Relaxed structures: WMoS2Se2

Biaxial strain was applied to WMoS2Se2 in the (0001) plane. Positive strain is tensile. Indices refer to the conventional cell of the ordered crystal (P-6m2). The atoms and the rest of the lattice relaxed, so that the only stress is the imposed one.

WMoS2Se2 (P-6m2), -1% biaxial strain in the (0001) plane, relaxed in PBE+D3(BJ):
{"group": "P-6m2", "cell": {"a": 3.182, "c": 12.464}, "sites": [["Mo", "1b", 0, 0, 0.5], ["S", "2i", "2/3", "1/3", 0.3752], ["Se", "2g", 0, 0, 0.1382], ["W", "1e", "2/3", "1/3", 0]]}

WMoS2Se2 (P-6m2), -0.5% biaxial strain in the (0001) plane, relaxed in PBE+D3(BJ):
{"group": "P-6m2", "cell": {"a": 3.198, "c": 12.442}, "sites": [["Mo", "1b", 0, 0, 0.5], ["S", "2i", "2/3", "1/3", 0.3754], ["Se", "2g", 0, 0, 0.1379], ["W", "1e", "2/3", "1/3", 0]]}

WMoS2Se2 (P-6m2), +0.5% biaxial strain in the (0001) plane, relaxed in PBE+D3(BJ):
{"group": "P-6m2", "cell": {"a": 3.23, "c": 12.397}, "sites": [["Mo", "1b", 0, 0, 0.5], ["S", "2i", "2/3", "1/3", 0.3758], ["Se", "2g", 0, 0, 0.1374], ["W", "1e", "2/3", "1/3", 0]]}

WMoS2Se2 (P-6m2), +1% biaxial strain in the (0001) plane, other dimensions held, relaxed in PBE+D3(BJ):
{"group": "P-6m2", "cell": {"a": 3.246, "c": 12.423}, "sites": [["Mo", "1b", 0, 0, 0.5], ["S", "2i", "2/3", "1/3", 0.3764], ["Se", "2g", 0, 0, 0.1367], ["W", "1e", "2/3", "1/3", 0]]}
